Relaxed structures: BaCu2Se2

One point defect at a time was put into BaCu2Se2: Se vacancy; Cu-on-Se antisite; Se interstitial. The perfect cell has 25 atoms. Its lattice was held, and the atoms relaxed.

BaCu2Se2 (I4/mmm), relaxed in optB88-vdW (CP2K):
{"group": "I4/mmm", "cell": {"a": 4.105, "c": 13.313}, "sites": [["Ba", "2a", 0, 0, 0], ["Cu", "4d", 0, 0.5, 0.25], ["Se", "4e", 0, 0, 0.3643]]}

A neutral Se vacancy in BaCu2Se2 (I4/mmm), 25-atom cell, relaxed in PBEsol (Quantum ESPRESSO):
{"group": "I4", "cell": {"a": 8.927, "c": 12.934}, "sites": [["Ba", "2a", 0, 0, 0.2083], ["Ba", "8c", 0.101, 0.3056, 0.6981], ["Cu", "4b", 0, 0.5, 0.4501], ["Cu", "8c", 0.084, 0.8261, 0.4621], ["Cu", "8c", 0.0887, 0.8043, 0.9445], ["Se", "2a", 0, 0, 0.8196], ["Se", "8c", 0.1009, 0.2979, 0.3398], ["Se", "8c", 0.1109, 0.298, 0.0575]]}

A neutral Se vacancy in BaCu2Se2 (I4/mmm), 25-atom cell, relaxed in optB88-vdW (CP2K):
{"group": "I4", "cell": {"a": 9.18, "c": 13.313}, "sites": [["Ba", "2a", 0, 0, 0.2114], ["Ba", "8c", 0.1021, 0.3065, 0.698], ["Cu", "4b", 0, 0.5, 0.449], ["Cu", "8c", 0.0801, 0.8295, 0.4683], ["Cu", "8c", 0.0862, 0.8095, 0.9427], ["Se", "2a", 0, 0, 0.8095], ["Se", "8c", 0.1025, 0.299, 0.3385], ["Se", "8c", 0.1105, 0.2967, 0.0568]]}

A neutral Cu-on-Se antisite in BaCu2Se2 (I4/mmm), 25-atom cell, relaxed in PBEsol (Quantum ESPRESSO):
{"group": "I4", "cell": {"a": 8.927, "c": 12.934}, "sites": [["Ba", "2a", 0, 0, 0.1982], ["Ba", "8c", 0.1038, 0.313, 0.6992], ["Cu", "2a", 0, 0, 0.5947], ["Cu", "4b", 0, 0.5, 0.4486], ["Cu", "8c", 0.0857, 0.8189, 0.4636], ["Cu", "8c", 0.0887, 0.8105, 0.9402], ["Se", "2a", 0, 0, 0.8041], ["Se", "8c", 0.1024, 0.2932, 0.3425], ["Se", "8c", 0.1056, 0.295, 0.0559]]}

A neutral Cu-on-Se antisite in BaCu2Se2 (I4/mmm), 25-atom cell, relaxed in optB88-vdW (CP2K):
{"group": "I4", "cell": {"a": 9.18, "c": 13.313}, "sites": [["Ba", "2a", 0, 0, 0.2016], ["Ba", "8c", 0.1054, 0.3125, 0.6993], ["Cu", "2a", 0, 0, 0.5942], ["Cu", "4b", 0, 0.5, 0.4478], ["Cu", "8c", 0.0828, 0.8222, 0.4638], ["Cu", "8c", 0.0845, 0.8146, 0.9424], ["Se", "2a", 0, 0, 0.7964], ["Se", "8c", 0.1047, 0.2955, 0.3409], ["Se", "8c", 0.1077, 0.2967, 0.0565]]}

A neutral Se interstitial in BaCu2Se2 (I4/mmm), 25-atom cell, relaxed in PBEsol (Quantum ESPRESSO):
{"group": "I4", "cell": {"a": 8.927, "c": 12.934}, "sites": [["Ba", "2a", 0, 0, 0.1998], ["Ba", "8c", 0.109, 0.3166, 0.6948], ["Cu", "4b", 0, 0.5, 0.4459], ["Cu", "8c", 0.1066, 0.7756, 0.9587], ["Cu", "8c", 0.11, 0.7705, 0.4294], ["Se", "2a", 0, 0, 0.4932], ["Se", "2a", 0, 0, 0.6877], ["Se", "2a", 0, 0, 0.8849], ["Se", "8c", 0.1061, 0.3063, 0.0637], ["Se", "8c", 0.1066, 0.3089, 0.3265]]}

A neutral Se interstitial in BaCu2Se2 (I4/mmm), 25-atom cell, relaxed in optB88-vdW (CP2K):
{"group": "I4", "cell": {"a": 9.18, "c": 13.313}, "sites": [["Ba", "2a", 0, 0, 0.1983], ["Ba", "8c", 0.1065, 0.3149, 0.6949], ["Cu", "4b", 0, 0.5, 0.4462], ["Cu", "8c", 0.1068, 0.7724, 0.957], ["Cu", "8c", 0.1097, 0.7678, 0.431], ["Se", "2a", 0, 0, 0.4927], ["Se", "2a", 0, 0, 0.6881], ["Se", "2a", 0, 0, 0.8868], ["Se", "8c", 0.1056, 0.3053, 0.065], ["Se", "8c", 0.106, 0.3077, 0.325]]}
